Sr3Au2Sn3Pb (P-1)

This crystal was built from Sr3Au2Sn4 (C2/m) by replacing 25% of the Sn by Pb in an ordered pattern, then rearranging the Pb and Sn atoms into a pattern of space group P1.

Structure relaxed by PBEsol in a DFT program. Also run on that structure: the hybrid HSE06. Relaxed separately: the machine-learned potential PET-OMAD-S.

Computing times, on virtual CPUs of a shared AMD EPYC server
Method | k-points | One run
PBEsol | 6×4×4 | 4.5 min on 2 CPUs
r2SCAN | 6×4×4 | 1.6 min on 4 CPUs
HSE06 | 6×4×4 | 2.8 min on 16 CPUs
HSEsol | 6×4×4 | 2.3 min on 16 CPUs
PET-OMAD-S | n/a | under 1 s on 1 CPU
One run is the wall time to compute the 18-atom cell from scratch, at fixed geometry with those k-points, plus any analysis of its bands, orbitals and charges, which differs between methods.

HSE06 tends to make a metal's bands too wide and its moments too large, so a GGA is often nearer to measurement. The density of states is a broadened average over interpolated bands, and can be 20% or more from the value at the Fermi level itself. The k-mesh alone can make changes of about 3% in the density of states, so its trend here is hardly resolved. A review of the runs doubts the density of states, formation energy and volume per atom from r2SCAN, as the cell's symmetry or starting geometry may have kept it from a lower structure.

The crystal is triclinic (P-1). Its primitive cell in POSCAR format:
Sr3Au2Sn3Pb
1.0
-5.7668 2.4383 0.0592
5.775 7.334 -0.052
-3.3131 -2.4524 -8.989
Sr Pb Sn Au
6 2 6 4
Direct
0.9902 0.9973 0.0159
0.5098 0.5027 0.9841
0.6048 0.0278 0.6876
0.1076 0.5278 0.6893
0.3924 0.9722 0.3107
0.8952 0.4722 0.3124
0.0565 0.8416 0.5817
0.4435 0.6584 0.4183
0.5616 0.3359 0.5702
0.9384 0.1641 0.4298
0.0362 0.6699 0.0609
0.5238 0.1827 0.0563
0.9762 0.3173 0.9437
0.4638 0.8301 0.9391
0.8364 0.8407 0.326
0.3338 0.3237 0.336
0.1662 0.1763 0.664
0.6636 0.6593 0.674

Property | Method and value
Formation energy (eV/atom) | PBEsol gives −0.633, PET-OMAD-S gives −0.633
Volume per atom (Å³) | PBEsol gives 28.25, PET-OMAD-S gives 28.16
Bulk modulus (GPa) | PET-OMAD-S gives 45
Density of states within 0.4 eV of E_F (states/eV per atom) | PBEsol gives 0.42, HSE06 gives 0.33

It has no band gap in PBEsol. It has none in HSE06 or HSEsol either.

At 0 K, PET-OMAD-S finds no imaginary vibration in a supercell of 36 atoms. In PBEsol another ordering, of space group P1, lies 8 meV/atom lower.